Crystal record: Mg3Zr2O7 (Cmc21)

This crystal was derived from Mg3Ti2O7 (Cmc21) by replacing Ti by Zr.

Method
Structure relaxed by PBEsol in the program VASP. Relaxed separately: the machine-learned potential MACE-MPA-0.

Computing times, on virtual CPUs of a shared server
Method | k-points | One run
PBEsol (VASP) | 5×5×4 | 2.5 min on 6 CPUs
MACE-MPA-0 | n/a | under 1 s on 1 CPU
One run is the wall time to compute the 24-atom cell from scratch, at fixed geometry with those k-points, plus any analysis of its bands, orbitals and charges, which differs between methods.

Structure
{"space_group": "Cmc21 (No. 36)", "abc_angstrom": [18.623, 5.359, 5.439], "angles": [90, 90, 90], "sites": [["O", "8b", 0.208, 0.1021, 0.1817], ["O", "8b", 0.3583, 0.0533, 0.053], ["O", "8b", 0.0794, 0.1063, 0.9058], ["O", "4a", 0, 0.3628, 0.3545], ["Mg", "4a", 0, 0.7185, 0.2313], ["Mg", "8b", 0.2996, 0.245, 0.3168], ["Zr", "8b", 0.108, 0.237, 0.2599]]}

Zr has 6 O at 2.04 to 2.18 Å.

Properties
Band gap (eV): PBEsol gives 4.39
Formation energy (eV/atom): PBEsol gives −3.078, MACE-MPA-0 gives −3.070
Volume per atom (Å³): PBEsol gives 11.31, MACE-MPA-0 gives 11.91

In PBEsol the gap is indirect; the valence edge is mainly O p; the conduction edge is mainly Zr d.

Stability
At 0 K, MACE-MPA-0 finds it unstable, with imaginary vibration at the zone centre (down to 94i cm⁻¹).